Computed properties of Li2YScSeS3 (Pm)

This crystal was modelled from Li2YScSe4 (P2/m) by replacing 75% of the Se by S in an ordered pattern.

How was it computed?
r2SCAN: meta-GGA DFT (our DFT code), gave the structure
HSE06: hybrid DFT (our DFT code), at the r2SCAN geometry
PBEsol: plane-wave DFT (our DFT code), relaxed for itself
EV93: DFT with a GGA for band gaps (VASP), at the r2SCAN geometry

Computing times, on virtual CPUs of a shared AMD EPYC server
Method | k-points | One run
r2SCAN (our DFT code) | 4×6×4 | 46 s on 1 CPU
PBEsol (our DFT code) | 4×6×4 | 30 s on 1 CPU
EV93 (VASP) | 4×6×4 | not given
HSE06 (our DFT code) | 2×4×2 | 46 s on 1 CPU
One run is the wall time to compute the 8-atom cell from scratch, at fixed geometry with those k-points, plus any analysis of its bands, orbitals and charges, which differs between methods.

The formation energy's elemental references include the S8 molecule. EV93 is Engel and Vosko's GGA, whose exchange was fitted to atoms' potentials and not to energies. EV93 typically makes a semiconductor's gap 0.6 eV too narrow.

Where are the atoms?
Monoclinic, Pm (No. 6), with a = 6.609 Å, b = 3.839 Å, c = 6.676 Å, β = 110.3°
Li 1a (0.004, 0, 0.975), 1b (0.995, 1/2, 0.508)
Sc 1a (0.504, 0, 0.505)
S 1a (0.262, 0, 0.744), 1a (0.743, 0, 0.269), 1b (0.741, 1/2, 0.739)
Se 1b (0.243, 1/2, 0.258)
Y 1b (0.508, 1/2, 0.004)

Y has 5 S at 2.71 to 2.72 and 1 Se at 2.83 Å; Sc has 4 S at 2.59 to 2.62 and 2 Se at 2.72 Å.

What is known of its stability?
At 0 K, r2SCAN finds no imaginary vibration at the zone centre.

What does the calculation predict?
Property | r2SCAN | HSE06 | PBEsol | EV93
Band gap (eV) | 1.96 | 2.55 | 1.40 | 1.91
Formation energy (eV/atom) | −2.040 | n/a | −1.817 | n/a
Volume per atom (Å³) | 19.86 | n/a | 19.10 | n/a
Mean static permittivity | 20.0 | n/a | 20.3 | n/a
Bulk modulus (GPa) | n/a | n/a | 53 | n/a
Harmonic-mean hole mass (m_e) | 0.78 | n/a | 0.70 | 0.86
Long-wavelength refractive index | 2.44 | n/a | 2.65 | 2.47

In r2SCAN the gap is nearly direct; the valence edge is mainly S p and Se p; the conduction edge is mainly Sc d and Y d.